Trigonal PtCu2Co2 from first principles

PtCu2Co2 was derived from PtCu2Al2 (R3m; itself made from Cu by substitution) by replacing Al by Co.

Method
We optimised the atoms and lattice with plane-wave PBE in VASP, keeping the symmetry. For comparison we relaxed it with the machine-learned potential PET-OMat-S.

Computing times, on virtual CPUs of a shared server
Method | k-points | One run
PBE (VASP) | 14×14×14 | 4.8 min on 6 CPUs
PET-OMat-S | n/a | under 1 s on 1 CPU
One run is the wall time to compute the 5-atom cell from scratch, at fixed geometry with those k-points, plus any analysis of its bands, orbitals and charges, which differs between methods.

The plasma energy is the unscreened one, from the bands' slopes on the Fermi surface, which was sampled on a fine grid of its own, and not on the k-mesh. It is not the plasmon's energy, which is shifted by transitions between bands. Among metals that have been measured, Drude fits to optical data mostly come within 10% of such values for simple and noble metals. They are up to about 40% lower for transition metals and their compounds, and lower still for strongly correlated ones. The mean over directions is a root mean square. Spin-orbit coupling can matter with Pt: in tests on metals with 5d elements, it lowered the plasma energy by 5% typically and 17% at most. The spins were started parallel, and another order may lie lower.

Properties
Property | Method and value
Formation energy (eV/atom) | PBE gives 0.099, PET-OMat-S gives 0.095
Spin moment per atom (μB) | PBE gives 0.70
Volume per atom (Å³) | PBE gives 12.60, PET-OMat-S gives 12.51
Drude plasma energy (mean over directions), in eV | PBE gives 6.08

It has no band gap in PBE, and the states at the Fermi level are mainly Co d.

Stability
At 0 K, PET-OMat-S finds no imaginary vibration in a supercell of 80 atoms. In PBE it is unstable against its elements.

Structure
data_PtCu2Co2
_symmetry_space_group_name_H-M 'R3m'
_symmetry_Int_Tables_number 160
_cell_length_a 2.621
_cell_length_b 2.621
_cell_length_c 31.754
_cell_angle_alpha 90
_cell_angle_beta 90
_cell_angle_gamma 120
loop_
_atom_site_label
_atom_site_fract_x
_atom_site_fract_y
_atom_site_fract_z
Co1 0 0 0.5989
Co2 0 0 0.8029
Cu1 0 0 0.9963
Cu2 0 0 0.2008
Pt1 0 0 0.4011